Relaxed structures from a DFT study of Pt on Al's site in AlN (P63mc)

They can include metastable forms and reference structures, such as a clean host or a free molecule. Learned potentials proposed many of the starting structures, and made any amorphous part.

A periodic cell (Al31N32Pt, charge -3), relaxed in r2SCAN:
64
Lattice="7.7677 2.6908 -4.9791 -1.5535 8.0724 -4.9791 7.7677 2.6908 4.9791" pbc="T T T"
N 4.674 9.888 -8.027
N 7.8 9.88 -8.022
Al 3.118 9.019 -7.435
Al 6.235 9.008 -7.439
N 7.78 6.504 -5.635
N 4.645 6.338 -5.543
N 3.216 9.019 -5.54
N 6.243 9.029 -5.55
N 9.378 9.008 -5.542
N 10.915 11.66 -5.53
Pt 7.793 3.904 -5.218
Al -0.044 7.242 -4.963
Al 3.092 7.239 -4.96
Al 6.248 7.202 -4.981
Al 9.315 7.192 -4.973
Al 7.812 9.891 -4.964
Al 12.51 12.629 -4.961
Al 4.563 4.556 -4.934
Al 4.721 9.921 -4.948
Al 10.901 9.899 -4.944
N 1.585 4.53 -3.063
N 3.126 7.228 -3.055
N 6.224 7.211 -3.079
N 9.342 7.225 -3.069
N 12.441 7.234 -3.077
N 4.702 9.904 -3.063
N 7.781 9.89 -3.076
N 13.97 9.907 -3.063
N 4.654 4.536 -3.046
N 10.934 4.539 -3.036
N 10.881 9.907 -3.042
N 7.797 4.535 -2.709
Al 0.015 3.618 -2.47
Al 3.116 3.616 -2.463
Al 6.243 3.628 -2.497
Al 9.349 3.625 -2.488
Al 1.579 6.309 -2.457
Al 4.683 6.323 -2.472
Al 7.787 6.322 -2.478
Al 10.897 6.332 -2.454
Al 6.239 9.003 -2.466
Al 12.439 9.005 -2.458
Al 3.159 9.024 -2.434
Al 9.324 9.013 -2.447
N 2.031 0.789 -0.67
N 13.549 6.183 -0.662
N 3.137 3.635 -0.566
N 6.192 3.607 -0.57
N 9.404 3.588 -0.57
N 4.671 6.302 -0.576
N 10.799 6.32 -0.57
N 7.766 6.361 -0.568
N 6.229 8.899 -0.595
N 9.336 8.981 -0.557
Al 7.801 4.527 -0.146
Al 4.682 4.522 0.023
Al 10.919 4.523 0.012
Al 6.218 7.179 0.032
Al 9.294 7.218 0.031
Al 3.233 1.862 0.052
N 7.792 4.571 1.763
N 10.903 4.538 1.896
Al 6.294 3.645 2.546
Al 9.291 3.636 2.534

A periodic cell (Al31N32Pt, charge -2, atomic moments summing to 0.8 μB), relaxed in r2SCAN:
64
Lattice="7.7677 2.6908 -4.9791 -1.5535 8.0724 -4.9791 7.7677 2.6908 4.9791" pbc="T T T"
N 4.64 9.899 -8.062
N 7.761 9.864 -8.04
Al 3.084 9.006 -7.453
Al 6.19 9 -7.458
N 0.448 8.71 -5.703
N 4.619 6.317 -5.56
N 7.68 6.504 -5.638
N 3.164 8.996 -5.559
N 6.189 9.025 -5.569
N 9.328 8.985 -5.557
N 10.877 11.67 -5.557
Pt 8.089 4.377 -5.226
Al 4.617 4.523 -4.976
Al 0.02 7.126 -4.952
Al 3.069 7.209 -4.977
Al 6.161 7.227 -4.97
Al 9.274 7.162 -4.978
Al 4.66 9.909 -4.958
Al 7.764 9.877 -4.981
Al 10.857 9.892 -4.964
Al 12.428 12.626 -4.982
N 1.539 4.498 -3.068
N 4.623 4.52 -3.076
N 10.885 4.511 -3.059
N 3.082 7.202 -3.072
N 6.178 7.213 -3.072
N 9.292 7.198 -3.079
N 12.38 7.224 -3.084
N 4.649 9.891 -3.07
N 7.739 9.869 -3.098
N 10.842 9.9 -3.064
N 13.93 9.903 -3.086
N 7.728 4.516 -2.671
Al 3.084 3.605 -2.484
Al 6.176 3.615 -2.471
Al 9.298 3.614 -2.502
Al 1.54 6.284 -2.467
Al 4.64 6.305 -2.486
Al 7.737 6.312 -2.47
Al 10.846 6.305 -2.479
Al 3.105 8.997 -2.468
Al 6.197 9.003 -2.483
Al 9.29 8.992 -2.475
Al 12.396 9.003 -2.476
N 13.787 6.267 -0.661
N 3.093 3.614 -0.59
N 6.129 3.594 -0.566
N 9.363 3.576 -0.581
N 4.637 6.307 -0.589
N 10.836 6.288 -0.59
N 7.733 6.37 -0.564
N 9.343 8.918 -0.58
N 6.199 8.995 -0.588
Al 7.745 4.51 -0.18
Al 3.155 1.821 0.025
Al 4.625 4.518 0.011
Al 10.874 4.499 -0.001
Al 6.18 7.212 0.01
Al 9.302 7.168 0.022
N 7.729 4.515 1.747
N 10.869 4.526 1.883
Al 6.207 3.641 2.468
Al 9.28 3.625 2.475
Al 7.731 6.273 2.473

A periodic cell (Al31N32Pt, charge +3), relaxed in HSE06:
64
Lattice="7.7677 2.6908 -4.9791 -1.5535 8.0724 -4.9791 7.7677 2.6908 4.9791" pbc="T T T"
N 4.649 9.867 -8.027
N 7.758 9.864 -8.031
Al 3.09 8.961 -7.45
Al 6.204 8.969 -7.441
N 4.649 6.284 -5.551
N 7.763 6.34 -5.573
N 3.093 8.973 -5.553
N 6.209 8.969 -5.551
N 9.306 8.974 -5.555
N 10.862 11.67 -5.555
Pt 7.751 4.494 -5.12
Al 3.087 7.187 -4.954
Al 4.655 9.866 -4.975
Al 7.756 9.862 -4.967
Al 10.865 9.871 -4.954
Al 4.564 4.541 -4.913
Al 6.117 7.231 -4.913
Al 9.4 7.236 -4.911
Al 12.415 12.458 -4.911
N 1.547 4.494 -3.074
N 7.757 4.491 -3.135
N 10.871 4.493 -3.052
N 3.099 7.18 -3.062
N 12.411 7.183 -3.07
N 4.649 9.867 -3.074
N 7.758 9.867 -3.066
N 10.864 9.872 -3.062
N 13.966 9.877 -3.069
N 4.642 4.492 -3.05
N 6.198 7.187 -3.049
N 9.315 7.185 -3.048
Al 3.086 3.588 -2.471
Al 6.145 3.561 -2.46
Al 9.372 3.558 -2.46
Al 1.56 6.281 -2.473
Al 4.641 6.289 -2.456
Al 10.869 6.287 -2.463
Al 7.756 6.352 -2.46
Al 3.107 8.962 -2.473
Al 6.203 8.987 -2.471
Al 9.319 8.987 -2.47
Al 12.413 8.978 -2.479
N 1.581 0.88 -0.593
N 3.099 3.594 -0.571
N 6.214 3.596 -0.576
N 9.309 3.594 -0.576
N 4.644 6.288 -0.569
N 7.759 6.274 -0.577
N 10.872 6.283 -0.572
N 13.926 6.251 -0.594
N 6.204 8.973 -0.571
N 9.311 8.979 -0.574
Al 4.654 4.508 0.006
Al 7.762 4.487 0.008
Al 10.872 4.496 0.012
Al 6.19 7.169 0.006
Al 9.319 7.179 0.005
Al 3.185 1.848 0.064
Al 7.76 9.77 0.064
N 10.869 4.492 1.913
N 7.755 4.492 1.972
Al 6.171 3.575 2.397
Al 9.34 3.576 2.398
Al 7.757 6.322 2.397

A periodic cell (Al31N32Pt, charge +2, net moment 1 μB), relaxed in HSE06:
64
Lattice="7.7677 2.6908 -4.9791 -1.5535 8.0724 -4.9791 7.7677 2.6908 4.9791" pbc="T T T"
N 4.662 9.872 -8.044
N 7.77 9.855 -8.036
Al 3.109 8.965 -7.459
Al 6.21 8.968 -7.453
N 4.645 6.287 -5.563
N 7.714 6.372 -5.578
N 3.13 8.971 -5.563
N 6.213 8.975 -5.561
N 9.317 8.967 -5.563
N 10.874 11.663 -5.563
Pt 7.814 4.456 -5.142
Al 3.095 7.182 -4.969
Al 4.67 9.872 -4.976
Al 7.766 9.858 -4.977
Al 10.871 9.867 -4.963
Al 4.578 4.534 -4.932
Al 6.13 7.22 -4.932
Al 9.366 7.207 -4.938
Al 12.422 12.501 -4.938
N 1.549 4.482 -3.074
N 4.647 4.493 -3.056
N 7.78 4.477 -3.126
N 10.885 4.488 -3.057
N 3.102 7.178 -3.073
N 6.2 7.182 -3.056
N 9.317 7.171 -3.065
N 12.413 7.184 -3.086
N 4.66 9.871 -3.074
N 7.769 9.854 -3.08
N 10.867 9.87 -3.07
N 13.966 9.874 -3.086
Al 3.096 3.581 -2.478
Al 6.171 3.572 -2.479
Al 9.37 3.559 -2.473
Al 1.565 6.273 -2.48
Al 4.645 6.287 -2.467
Al 7.759 6.322 -2.479
Al 10.873 6.282 -2.474
Al 3.117 8.961 -2.48
Al 6.214 8.981 -2.478
Al 9.326 8.969 -2.48
Al 12.416 8.976 -2.487
N 1.709 0.808 -0.597
N 3.098 3.58 -0.578
N 6.223 3.601 -0.582
N 9.313 3.591 -0.579
N 4.649 6.285 -0.58
N 7.76 6.263 -0.582
N 10.868 6.275 -0.582
N 13.871 6.277 -0.599
N 9.331 8.948 -0.584
N 6.215 8.98 -0.578
Al 3.198 1.819 0.049
Al 4.653 4.501 -0.005
Al 7.771 4.482 0.026
Al 10.881 4.489 0.001
Al 6.195 7.173 -0.005
Al 9.32 7.164 0.003
Al 7.79 9.775 0.049
N 10.886 4.489 1.899
N 7.774 4.48 2.012
Al 6.167 3.579 2.434
Al 9.377 3.556 2.437
Al 7.751 6.322 2.434

A periodic cell (Al31N32Pt, charge +1, net moment 2 μB), relaxed in HSE06:
64
Lattice="7.7677 2.6908 -4.9791 -1.5535 8.0724 -4.9791 7.7677 2.6908 4.9791" pbc="T T T"
N 4.659 9.864 -8.044
N 7.768 9.858 -8.04
Al 3.108 8.964 -7.458
Al 6.21 8.97 -7.455
N 4.661 6.278 -5.561
N 7.764 6.468 -5.585
N 3.129 8.969 -5.563
N 6.209 8.989 -5.563
N 9.331 8.985 -5.564
N 10.865 11.642 -5.564
Pt 7.769 4.485 -5.1
Al 3.103 7.177 -4.975
Al 4.666 9.873 -4.978
Al 7.77 9.861 -4.981
Al 10.874 9.866 -4.965
Al 4.598 4.503 -4.949
Al 6.166 7.219 -4.948
Al 9.364 7.216 -4.949
Al 12.414 12.499 -4.949
N 1.556 4.488 -3.082
N 4.65 4.489 -3.062
N 7.766 4.485 -3.085
N 10.882 4.487 -3.061
N 3.107 7.175 -3.079
N 6.204 7.182 -3.062
N 9.322 7.177 -3.065
N 12.416 7.181 -3.084
N 4.659 9.861 -3.082
N 7.769 9.857 -3.083
N 10.873 9.867 -3.067
N 13.971 9.873 -3.084
Al -0.005 3.641 -2.51
Al 3.099 3.583 -2.482
Al 6.177 3.571 -2.481
Al 9.355 3.567 -2.478
Al 1.565 6.278 -2.481
Al 4.652 6.283 -2.476
Al 7.763 6.318 -2.48
Al 10.872 6.28 -2.476
Al 3.113 8.958 -2.481
Al 6.213 8.978 -2.481
Al 9.325 8.971 -2.479
Al 12.424 8.971 -2.484
N 1.717 0.801 -0.605
N 3.107 3.586 -0.582
N 6.222 3.6 -0.58
N 9.309 3.594 -0.579
N 13.816 6.185 -0.607
N 4.655 6.281 -0.582
N 7.76 6.265 -0.579
N 10.854 6.272 -0.585
N 9.331 8.949 -0.584
N 6.215 8.968 -0.582
Al 3.167 1.811 0.032
Al 4.657 4.496 -0.002
Al 7.767 4.485 0.037
Al 10.88 4.485 -0.001
Al 6.201 7.172 -0.002
Al 9.319 7.167 0.001
Al 7.782 9.805 0.032
N 10.883 4.487 1.896
N 7.765 4.486 2.018
Al 6.165 3.564 2.469
Al 9.367 3.56 2.467

A periodic cell (Al31N32Pt, net moment 3 μB), relaxed in HSE06:
64
Lattice="7.7677 2.6908 -4.9791 -1.5535 8.0724 -4.9791 7.7677 2.6908 4.9791" pbc="T T T"
N 4.657 9.871 -8.051
N 7.771 9.865 -8.048
Al 3.106 8.968 -7.462
Al 6.211 8.975 -7.462
N 4.659 6.279 -5.563
N 7.764 6.454 -5.633
N 3.127 8.966 -5.566
N 6.208 8.989 -5.568
N 9.334 8.98 -5.567
N 10.871 11.643 -5.566
Al 4.624 4.49 -4.968
Al 3.104 7.176 -4.977
Al 6.191 7.203 -4.968
Al 9.338 7.197 -4.967
Al 4.662 9.865 -4.971
Al 7.773 9.855 -4.974
Al 10.875 9.865 -4.971
Al 12.418 12.53 -4.967
Pt 7.767 4.484 -4.944
N 1.563 4.49 -3.083
N 4.657 4.484 -3.07
N 10.877 4.481 -3.069
N 3.108 7.174 -3.079
N 6.212 7.178 -3.07
N 9.315 7.175 -3.072
N 12.409 7.185 -3.084
N 4.66 9.855 -3.083
N 7.766 9.851 -3.085
N 10.87 9.868 -3.071
N 13.963 9.877 -3.084
N 7.767 4.485 -2.847
Al 3.102 3.585 -2.485
Al 1.561 6.276 -2.484
Al 4.66 6.278 -2.486
Al 10.868 6.277 -2.483
Al 3.113 8.963 -2.483
Al 6.213 8.974 -2.485
Al 9.321 8.969 -2.483
Al 12.423 8.971 -2.484
Al 6.186 3.575 -2.446
Al 9.348 3.572 -2.444
Al 7.764 6.308 -2.446
N 1.706 0.808 -0.653
N 13.827 6.193 -0.654
N 3.104 3.586 -0.585
N 6.193 3.584 -0.554
N 9.336 3.578 -0.553
N 4.657 6.28 -0.589
N 7.76 6.297 -0.554
N 10.854 6.273 -0.589
N 6.214 8.971 -0.585
N 9.333 8.953 -0.587
Al 3.14 1.798 0.012
Al 4.648 4.493 0.007
Al 7.765 4.485 -0.013
Al 10.886 4.485 0.005
Al 6.2 7.181 0.006
Al 9.322 7.174 0.008
Al 7.78 9.835 0.012
N 7.764 4.486 1.903
N 10.887 4.492 1.895
Al 9.335 3.579 2.45
Al 6.196 3.582 2.451
Al 7.763 6.296 2.451

A periodic cell (Al31N32Pt, charge -1, net moment 2 μB), relaxed in HSE06:
64
Lattice="7.7677 2.6908 -4.9791 -1.5535 8.0724 -4.9791 7.7677 2.6908 4.9791" pbc="T T T"
N 4.655 9.877 -8.052
N 7.772 9.856 -8.039
Al 3.108 8.979 -7.454
Al 6.204 8.977 -7.459
N 4.637 6.292 -5.561
N 7.715 6.473 -5.619
N 3.159 8.978 -5.558
N 6.202 8.998 -5.567
N 9.339 8.972 -5.562
N 10.881 11.643 -5.561
Pt 7.916 4.398 -5.017
Al 4.621 4.503 -4.965
Al 3.089 7.185 -4.978
Al 6.179 7.2 -4.965
Al 9.302 7.166 -4.971
Al 7.774 9.85 -4.985
Al 4.671 9.883 -4.964
Al 10.87 9.868 -4.964
Al 12.426 12.577 -4.971
N 1.55 4.482 -3.073
N 4.64 4.494 -3.064
N 10.885 4.484 -3.06
N 3.098 7.18 -3.076
N 6.195 7.188 -3.064
N 9.309 7.174 -3.073
N 12.402 7.194 -3.087
N 7.764 9.842 -3.099
N 4.661 9.869 -3.074
N 10.86 9.874 -3.063
N 13.953 9.879 -3.087
N 7.756 4.491 -2.849
Al -0.02 3.601 -2.49
Al 3.096 3.585 -2.482
Al 6.193 3.594 -2.469
Al 9.324 3.585 -2.469
Al 1.557 6.27 -2.475
Al 4.651 6.283 -2.483
Al 7.751 6.293 -2.47
Al 10.863 6.281 -2.48
Al 3.116 8.97 -2.475
Al 6.211 8.979 -2.482
Al 9.312 8.963 -2.475
Al 12.415 8.977 -2.478
N 1.865 0.717 -0.695
N 3.102 3.586 -0.585
N 6.188 3.594 -0.56
N 9.34 3.575 -0.559
N 13.786 6.225 -0.639
N 4.649 6.284 -0.587
N 7.748 6.298 -0.561
N 10.842 6.273 -0.588
N 9.339 8.919 -0.58
N 6.213 8.974 -0.585
Al 3.156 1.794 0.018
Al 4.643 4.495 0.005
Al 7.765 4.486 -0.023
Al 10.891 4.486 -0.006
Al 6.195 7.184 0.005
Al 9.311 7.157 0.015
Al 7.792 9.823 0.018
N 7.768 4.483 1.9
N 10.893 4.499 1.88
Al 6.192 3.597 2.49
Al 9.354 3.569 2.452

A periodic cell (Al31N32Pt, charge -2, net moment 1 μB), relaxed in HSE06:
64
Lattice="7.7677 2.6908 -4.9791 -1.5535 8.0724 -4.9791 7.7677 2.6908 4.9791" pbc="T T T"
N 4.639 9.872 -8.055
N 7.761 9.851 -8.041
Al 6.189 8.977 -7.464
Al 3.085 8.982 -7.448
N 0.325 8.718 -5.762
N 4.622 6.287 -5.561
N 7.696 6.501 -5.611
N 3.124 8.985 -5.553
N 6.178 9.001 -5.578
N 9.337 8.954 -5.561
N 10.876 11.617 -5.559
Al 9.294 7.124 -4.962
Al 3.072 7.189 -4.979
Al 6.163 7.203 -4.968
Al 7.765 9.838 -5.01
Al 4.644 9.882 -4.972
Al 10.859 9.855 -4.964
Al 12.415 12.586 -4.985
Pt 8.186 4.498 -4.901
N 1.537 4.475 -3.071
N 4.629 4.493 -3.081
N 3.089 7.174 -3.076
N 6.181 7.191 -3.067
N 9.312 7.186 -3.059
N 12.399 7.198 -3.091
N 7.751 9.825 -3.13
N 4.659 9.861 -3.089
N 10.85 9.874 -3.06
N 13.943 9.875 -3.084
N 10.902 4.484 -3.041
N 7.717 4.527 -2.791
Al -0.03 3.582 -2.472
Al 3.09 3.582 -2.494
Al 6.179 3.595 -2.485
Al 9.299 3.608 -2.51
Al 1.546 6.263 -2.47
Al 4.643 6.276 -2.49
Al 7.745 6.312 -2.464
Al 10.865 6.28 -2.474
Al 3.118 8.967 -2.471
Al 6.2 8.979 -2.49
Al 9.299 8.97 -2.471
Al 12.405 8.974 -2.475
N 13.768 6.18 -0.667
N 3.119 3.601 -0.605
N 6.175 3.588 -0.572
N 9.335 3.567 -0.577
N 4.645 6.279 -0.59
N 7.739 6.312 -0.554
N 10.828 6.271 -0.586
N 9.327 8.912 -0.573
N 6.198 8.959 -0.591
Al 7.755 4.486 -0.057
Al 3.062 1.805 0.021
Al 4.643 4.491 0.004
Al 10.888 4.478 -0.027
Al 6.184 7.181 0.009
Al 9.305 7.154 0.02
Al 12.413 7.166 -0.01
Al 7.764 9.818 0.01
N 7.751 4.483 1.864
N 10.88 4.498 1.86
Al 9.325 3.562 2.409
Al 6.194 3.59 2.51

A periodic cell (Al31N32Pt, charge -3), relaxed in HSE06:
64
Lattice="7.7677 2.6908 -4.9791 -1.5535 8.0724 -4.9791 7.7677 2.6908 4.9791" pbc="T T T"
N 4.625 9.815 -7.999
N 7.777 9.853 -8.025
Al 3.075 8.969 -7.432
Al 6.205 8.964 -7.441
N 7.768 6.502 -5.666
N 4.63 6.301 -5.563
N 6.21 8.985 -5.556
N 3.117 8.973 -5.547
N 9.36 8.98 -5.548
N 10.904 11.649 -5.542
Al 6.231 7.141 -4.972
Al -0.033 7.233 -4.964
Al 3.084 7.191 -4.965
Al 9.292 7.163 -4.974
Al 7.782 9.841 -4.965
Al 4.659 9.869 -5.008
Al 10.879 9.884 -4.957
Al 4.717 4.499 -4.947
Al 12.474 12.65 -4.937
Pt 7.393 4.277 -4.608
N 1.55 4.491 -3.076
N 10.906 4.495 -3.057
N 3.098 7.19 -3.063
N 6.2 7.192 -3.057
N 9.32 7.203 -3.064
N 12.382 7.216 -3.138
N 4.668 9.845 -3.134
N 7.755 9.849 -3.083
N 10.847 9.872 -3.057
N 13.942 9.874 -3.084
N 4.587 4.496 -3.026
Al 6.232 3.605 -2.552
Al 3.072 3.583 -2.467
N 7.862 4.538 -2.543
Al 1.556 6.264 -2.461
Al 4.652 6.283 -2.484
Al 10.875 6.295 -2.466
Al 3.139 8.991 -2.458
Al 6.2 8.987 -2.484
Al 9.301 8.984 -2.453
Al 12.408 8.975 -2.479
Al 9.378 3.574 -2.436
Al 7.772 6.332 -2.444
N 13.68 6.136 -0.855
N 1.75 0.805 -0.689
N 3.087 3.586 -0.577
N 6.162 3.577 -0.579
N 4.655 6.297 -0.591
N 10.845 6.297 -0.573
N 6.206 8.977 -0.59
N 9.315 8.965 -0.56
N 9.403 3.548 -0.529
N 7.752 6.366 -0.535
Al 7.779 4.496 -0.17
Al 3.085 1.788 0.008
Al 4.635 4.493 -0.033
Al 10.915 4.501 0.013
Al 6.195 7.206 0.017
Al 9.318 7.192 0.027
N 7.766 4.495 1.804
N 10.879 4.503 1.895
Al 6.2 3.601 2.36
Al 9.301 3.6 2.486
Al 7.751 6.269 2.49

A periodic cell (Al31N32Pt, charge +3), relaxed in DD-RSH-CAM:
64
Lattice="7.7677 2.6908 -4.9791 -1.5535 8.0724 -4.9791 7.7677 2.6908 4.9791" pbc="T T T"
N 4.649 9.866 -8.029
N 7.758 9.864 -8.032
Al 3.089 8.96 -7.45
Al 6.204 8.968 -7.441
N 7.762 6.33 -5.572
N 3.092 8.974 -5.553
N 6.209 8.967 -5.551
N 9.306 8.973 -5.555
N 10.864 11.671 -5.555
N 4.645 6.287 -5.549
Pt 7.752 4.493 -5.103
Al 3.083 7.189 -4.952
Al 4.655 9.866 -4.973
Al 7.756 9.861 -4.967
Al 10.865 9.871 -4.954
Al 4.563 4.544 -4.914
Al 6.113 7.23 -4.914
Al 9.402 7.235 -4.912
Al 12.416 12.456 -4.912
N 1.545 4.492 -3.073
N 4.64 4.491 -3.051
N 7.756 4.491 -3.128
N 10.872 4.494 -3.053
N 3.098 7.18 -3.061
N 6.198 7.189 -3.051
N 12.413 7.182 -3.069
N 4.649 9.87 -3.073
N 7.758 9.869 -3.066
N 10.865 9.872 -3.062
N 13.968 9.875 -3.069
N 9.316 7.186 -3.049
Al 3.084 3.587 -2.471
Al 6.139 3.558 -2.459
Al 9.377 3.555 -2.459
Al 1.56 6.279 -2.473
Al 4.641 6.289 -2.455
Al 10.87 6.288 -2.462
Al 7.756 6.358 -2.459
Al 3.109 8.963 -2.473
Al 6.203 8.989 -2.471
Al 9.32 8.989 -2.47
Al 12.414 8.977 -2.478
N 1.575 0.884 -0.593
N 3.101 3.595 -0.57
N 6.212 3.595 -0.579
N 9.313 3.592 -0.578
N 4.644 6.288 -0.569
N 7.76 6.276 -0.579
N 10.874 6.284 -0.572
N 13.934 6.257 -0.593
N 6.204 8.97 -0.57
N 9.309 8.979 -0.574
Al 4.655 4.509 0.008
Al 7.764 4.487 -0.002
Al 10.874 4.497 0.012
Al 6.19 7.168 0.008
Al 9.319 7.179 0.005
Al 3.187 1.851 0.063
Al 7.758 9.768 0.063
N 10.868 4.491 1.913
N 7.755 4.491 1.961
Al 6.177 3.579 2.395
Al 9.336 3.579 2.395
Al 7.757 6.315 2.395

A periodic cell (Al31N32Pt, charge +2, net moment 1 μB), relaxed in DD-RSH-CAM:
64
Lattice="7.7677 2.6908 -4.9791 -1.5535 8.0724 -4.9791 7.7677 2.6908 4.9791" pbc="T T T"
N 4.662 9.871 -8.045
N 7.769 9.855 -8.038
Al 3.108 8.964 -7.459
Al 6.211 8.967 -7.454
N 4.645 6.287 -5.562
N 7.716 6.368 -5.575
N 3.13 8.97 -5.563
N 6.213 8.974 -5.561
N 9.317 8.967 -5.564
N 10.874 11.663 -5.564
Pt 7.804 4.461 -5.125
Al 3.094 7.182 -4.968
Al 4.67 9.871 -4.976
Al 7.766 9.857 -4.977
Al 10.872 9.867 -4.963
Al 4.577 4.535 -4.933
Al 6.129 7.22 -4.933
Al 9.37 7.21 -4.938
Al 12.422 12.496 -4.938
N 1.548 4.481 -3.074
N 4.645 4.493 -3.057
N 7.774 4.48 -3.12
N 10.885 4.488 -3.059
N 3.102 7.178 -3.072
N 6.199 7.184 -3.057
N 9.317 7.172 -3.066
N 12.415 7.183 -3.084
N 4.66 9.872 -3.074
N 7.77 9.856 -3.081
N 10.868 9.87 -3.07
N 13.968 9.873 -3.084
Al 3.095 3.58 -2.479
Al 6.165 3.57 -2.477
Al 9.372 3.558 -2.476
Al 1.565 6.273 -2.48
Al 4.645 6.287 -2.467
Al 7.758 6.329 -2.477
Al 10.874 6.282 -2.475
Al 3.117 8.961 -2.48
Al 6.214 8.983 -2.479
Al 9.326 8.97 -2.48
Al 12.417 8.975 -2.487
N 1.709 0.808 -0.599
N 3.099 3.581 -0.578
N 6.222 3.6 -0.583
N 9.314 3.591 -0.583
N 4.65 6.284 -0.58
N 7.76 6.264 -0.583
N 10.868 6.275 -0.582
N 13.875 6.278 -0.596
N 9.331 8.948 -0.584
N 6.216 8.979 -0.578
Al 3.197 1.818 0.046
Al 4.654 4.501 -0.003
Al 7.771 4.482 0.021
Al 10.881 4.489 0.001
Al 6.196 7.172 -0.003
Al 9.321 7.164 0.003
Al 7.791 9.777 0.046
N 10.885 4.487 1.898
N 7.774 4.48 2.007
Al 6.171 3.58 2.432
Al 9.374 3.557 2.439
Al 7.752 6.318 2.432

A periodic cell (Al31N32Pt, charge +1, net moment 2 μB), relaxed in DD-RSH-CAM:
64
Lattice="7.7677 2.6908 -4.9791 -1.5535 8.0724 -4.9791 7.7677 2.6908 4.9791" pbc="T T T"
N 4.659 9.864 -8.046
N 7.769 9.858 -8.041
Al 3.108 8.964 -7.458
Al 6.21 8.97 -7.455
N 4.661 6.277 -5.561
N 7.764 6.468 -5.585
N 3.129 8.969 -5.563
N 6.208 8.99 -5.564
N 9.331 8.985 -5.565
N 10.865 11.642 -5.564
Pt 7.77 4.485 -5.081
Al 4.598 4.502 -4.951
Al 3.103 7.177 -4.975
Al 6.167 7.22 -4.95
Al 9.363 7.217 -4.95
Al 4.666 9.872 -4.978
Al 7.769 9.861 -4.98
Al 10.874 9.866 -4.966
Al 12.412 12.5 -4.951
N 1.555 4.488 -3.082
N 4.649 4.489 -3.063
N 7.766 4.486 -3.078
N 10.882 4.487 -3.063
N 3.106 7.175 -3.079
N 6.204 7.183 -3.063
N 9.321 7.178 -3.066
N 12.417 7.18 -3.084
N 4.658 9.862 -3.082
N 7.769 9.858 -3.083
N 10.873 9.867 -3.068
N 13.972 9.873 -3.084
Al -0.005 3.639 -2.51
Al 3.098 3.582 -2.482
Al 6.173 3.569 -2.48
Al 9.359 3.566 -2.477
Al 1.565 6.278 -2.481
Al 4.652 6.283 -2.476
Al 7.763 6.322 -2.479
Al 10.872 6.28 -2.477
Al 3.113 8.958 -2.481
Al 6.213 8.979 -2.481
Al 9.326 8.971 -2.479
Al 12.425 8.971 -2.484
N 1.717 0.801 -0.605
N 3.107 3.587 -0.583
N 6.221 3.6 -0.58
N 9.31 3.594 -0.579
N 13.816 6.185 -0.607
N 4.655 6.28 -0.583
N 7.76 6.266 -0.58
N 10.854 6.272 -0.586
N 9.332 8.948 -0.585
N 6.215 8.969 -0.582
Al 3.167 1.81 0.03
Al 4.656 4.496 -0.001
Al 7.767 4.485 0.033
Al 10.879 4.485 -0.001
Al 6.201 7.172 -0.001
Al 9.319 7.167 0.002
Al 7.784 9.805 0.03
N 10.882 4.486 1.896
N 7.765 4.486 2.015
Al 6.167 3.565 2.47
Al 9.365 3.561 2.468

A periodic cell (Al31N32Pt, net moment 3 μB), relaxed in DD-RSH-CAM:
64
Lattice="7.7677 2.6908 -4.9791 -1.5535 8.0724 -4.9791 7.7677 2.6908 4.9791" pbc="T T T"
N 4.658 9.871 -8.051
N 7.772 9.865 -8.047
Al 3.105 8.97 -7.459
Al 6.212 8.974 -7.46
N 4.659 6.279 -5.56
N 7.762 6.45 -5.633
N 3.128 8.968 -5.564
N 6.208 8.989 -5.567
N 9.337 8.978 -5.564
N 10.874 11.641 -5.564
Pt 7.767 4.484 -4.954
Al 3.103 7.177 -4.976
Al 6.193 7.203 -4.969
Al 9.333 7.195 -4.968
Al 4.663 9.865 -4.971
Al 7.774 9.852 -4.974
Al 10.875 9.866 -4.97
Al 12.417 12.536 -4.968
N 1.562 4.488 -3.084
N 4.659 4.484 -3.07
N 10.878 4.48 -3.069
N 3.106 7.175 -3.079
N 6.213 7.176 -3.07
N 9.315 7.175 -3.072
N 12.409 7.187 -3.085
N 4.661 9.857 -3.084
N 7.765 9.851 -3.085
N 10.868 9.869 -3.071
N 13.961 9.877 -3.085
N 7.768 4.484 -2.86
Al 3.103 3.586 -2.485
Al 1.561 6.273 -2.48
Al 4.658 6.279 -2.486
Al 10.869 6.277 -2.481
Al 3.115 8.964 -2.481
Al 6.212 8.973 -2.484
Al 9.319 8.97 -2.48
Al 12.422 8.972 -2.482
Al 6.191 3.576 -2.446
Al 9.345 3.573 -2.443
Al 7.765 6.304 -2.446
N 1.703 0.81 -0.654
N 13.83 6.196 -0.654
N 3.102 3.584 -0.584
N 6.191 3.583 -0.553
N 9.342 3.575 -0.551
N 4.657 6.279 -0.589
N 7.759 6.3 -0.553
N 10.854 6.274 -0.588
N 6.214 8.974 -0.584
N 9.332 8.951 -0.584
Al 3.137 1.794 0.011
Al 4.646 4.492 0.006
Al 7.768 4.484 -0.022
Al 10.89 4.486 0.004
Al 6.199 7.183 0.007
Al 9.322 7.172 0.008
Al 12.394 7.179 0.01
Al 7.782 9.839 0.011
N 7.764 4.486 1.898
N 10.886 4.493 1.893
Al 6.194 3.583 2.453
Al 9.336 3.579 2.452
Al 7.762 6.298 2.453
